CoCrP2 (P21/m)

The starting structure is a calculated one from the Open Quantum Materials Database.

Structure relaxed by r2SCAN in our DFT code. Relaxed separately: PBEsol (our DFT code), the machine-learned potential SevenNet-l3i5 and the hybrid HSE06 (our DFT code).

Computing times, on virtual CPUs of a shared AMD EPYC server
Method | k-points | One run
r2SCAN (our DFT code) | 7×12×6 | 80 s on 1 CPU
r2SCAN (VASP) | 7×12×6 | not given
PBEsol (our DFT code) | 7×12×6 | 55 s on 1 CPU
MS-PBEl (VASP) | 7×12×6 | not given
r2SCAN+rVV10 (our DFT code) | 7×12×6 | 63 s on 1 CPU
HSE06 (our DFT code) | 7×11×6 | 55 s on 6 CPUs
SevenNet-l3i5 | n/a | under 1 s on 1 CPU
PBEsol+DMFT (w2dynamics) | 12×8×6 | not given
One run is the wall time to compute the 8-atom cell from scratch, at fixed geometry with those k-points, plus any analysis of its bands, orbitals and charges, which differs between methods. DMFT's k-points and times are for primitive cells, which can have fewer atoms, and one run covers its bands and all the iterations of its loop.

The properties listed below are for a state with no moment on Co or Cr. The formation energy's elemental references include orthorhombic P. HSE06 tends to make a metal's bands too wide and its moments too large, so a GGA is often nearer to measurement. The density of states is a broadened average over interpolated bands, and can be 20% or more from the value at the Fermi level itself.

data_CoCrP2
_symmetry_space_group_name_H-M 'P21/m'
_symmetry_Int_Tables_number 11
_cell_length_a 5.17
_cell_length_b 3.105
_cell_length_c 5.796
_cell_angle_alpha 90
_cell_angle_beta 90.39
_cell_angle_gamma 90
loop_
_atom_site_label
_atom_site_fract_x
_atom_site_fract_y
_atom_site_fract_z
P1 0.809 0.25 0.4358
P2 0.3114 0.25 0.0754
Cr1 0.0058 0.75 0.1921
Co1 0.4954 0.25 0.7068

At 0 K, PBEsol finds no imaginary vibration at the zone centre.

Formation energy (eV/atom): r2SCAN gives −0.476, PBEsol gives −0.688, SevenNet-l3i5 gives −0.618, HSE06 gives −0.248
Bulk modulus (GPa): PBEsol gives 219, SevenNet-l3i5 gives 185, HSE06 gives 223
Density of states within 0.4 eV of E_F (states/eV per atom): r2SCAN gives 0.61, PBEsol gives 0.64, HSE06 gives 0.36
Shear modulus (GPa): PBEsol gives 131, SevenNet-l3i5 gives 82, HSE06 gives 136